Computed properties of Hf3Nb2Cr3N8 (Pm)

Hf3Nb2Cr3N8 was derived from Ti3Nb2Cr3N8 (Pm; itself made from TiN by substitution) by replacing Ti by Hf.

How was it computed?
PBEsol: plane-wave DFT, gave the structure
MACE-MPA-0: machine-learned potential, relaxed for itself
r2SCAN: meta-GGA DFT, at the PBEsol geometry

Computing times, on virtual CPUs of a shared Intel Xeon (Granite Rapids) server
Method | k-points | One run
PBEsol | 6×11×3 | 2 min on 12 CPUs
r2SCAN | 6×11×3 | 2.8 min on 8 CPUs
HSE06 | 4×6×2 | 6 min on 8 CPUs
MACE-MPA-0 | n/a | under 1 s on 1 CPU
One run is the wall time to compute the 16-atom cell from scratch, at fixed geometry with those k-points, plus any analysis of its bands, orbitals and charges, which differs between methods.

Bulk Hf3Nb2Cr3N8 was computed with parallel spins. At its relaxed geometry under PBEsol, the lower of two antiparallel starts ends about 30 meV per magnetic atom higher, and no other order was tried.

Where are the atoms?
Monoclinic, Pm (No. 6), with a = 5.439 Å, b = 3.093 Å, c = 9.799 Å, β = 100.9°
N 1a (0.631, 0, 0.862), 1b (0.379, 1/2, 0.639), 1a (0.120, 0, 0.374), 1b (0.853, 1/2, 0.131), 1b (0.113, 1/2, 0.864), 1a (0.878, 0, 0.638), 1b (0.628, 1/2, 0.372), 1a (0.403, 0, 0.126)
Hf 1a (0.504, 0, 0.508), 1b (0.498, 1/2, 0.988), 1b (0.003, 1/2, 0.508)
Cr 1b (0.750, 1/2, 0.747), 1a (0.243, 0, 0.745), 1a (0.752, 0, 0.256)
Nb 1a (0.008, 0, 0.008), 1b (0.236, 1/2, 0.232)

What does the calculation predict?
Property | PBEsol | MACE-MPA-0 | r2SCAN
Formation energy (eV/atom) | −1.182 | −1.059 | n/a
Spin moment per atom (μB) | 0.41 | n/a | 0.43
Volume per atom (Å³) | 10.12 | 10.36 | n/a
Bulk modulus (GPa) | n/a | 225 | n/a

It has no band gap in PBEsol, and the states at the Fermi level are mainly Cr d and Nb d.

What is known of its stability?
At 0 K, MACE-MPA-0 finds no imaginary vibration in a supercell of 64 atoms.